K2LaScNb4O12 (I4/mmm)

This crystal was modelled from KLaHf2O6 (P4/mmm; itself made from BaTiO3 by substitution) by replacing Hf by Nb, then replacing 50% of the La by Sc in an ordered pattern.

Structure relaxed by r2SCAN in our DFT code. Relaxed separately: PBE (our DFT code) and the machine-learned potential SevenNet-0.

Computing times, on virtual CPUs of a shared Intel Xeon (Granite Rapids) server
Method | k-points | One run
r2SCAN (our DFT code) | 6×6×6 | 3.4 min on 1 CPU
r2SCAN (VASP) | 6×6×6 | not given
PBE (our DFT code) | 6×6×6 | 2.2 min on 1 CPU
r2SCAN (our DFT code, second run) | 6×6×6 | 87 s on 1 CPU
SevenNet-0 | n/a | under 1 s on 1 CPU
One run is the wall time to compute the 20-atom cell from scratch, at fixed geometry with those k-points, plus any analysis of its bands, orbitals and charges, which differs between methods.

A machine-learned potential finds that this structure, once disturbed, distorts and gains at least 58 meV per atom. The density of states is a broadened average over interpolated bands, and can be 20% or more from the value at the Fermi level itself.

Formation energy (eV/atom): r2SCAN gives −2.841, PBE gives −2.588, SevenNet-0 gives −2.574
Volume per atom (Å³): r2SCAN gives 12.85, PBE gives 13.09, SevenNet-0 gives 13.32
Density of states within 0.4 eV of E_F (states/eV per atom): r2SCAN gives 0.40, PBE gives 0.42

It has no band gap in r2SCAN, and the states at the Fermi level are mainly Nb d and Sc d.

At 0 K, SevenNet-0 finds it unstable, with imaginary vibration at the zone centre (down to 188i cm⁻¹).

The crystal is tetragonal (I4/mmm). Its primitive cell in POSCAR format:
K2LaScNb4O12
1.0
0 -4.0206 4.0206
0 -4.0206 -4.0206
7.9514 4.0206 0
O K Sc La Nb
12 2 1 1 4
Direct
0 0 0
0.5 0.5 0
0.116 0.1121 0.7282
0.6121 0.616 0.7282
0.6121 0.1121 0.7282
0.116 0.616 0.7282
0.25 0.25 0.5
0.75 0.75 0.5
0.8879 0.884 0.2718
0.384 0.3879 0.2718
0.384 0.884 0.2718
0.8879 0.3879 0.2718
0.0018 0.5018 0.0035
0.4982 0.9982 0.9965
0.25 0.75 0.5
0.75 0.25 0.5
0.3746 0.3746 0.7493
0.8746 0.8746 0.7493
0.1254 0.1254 0.2507
0.6254 0.6254 0.2507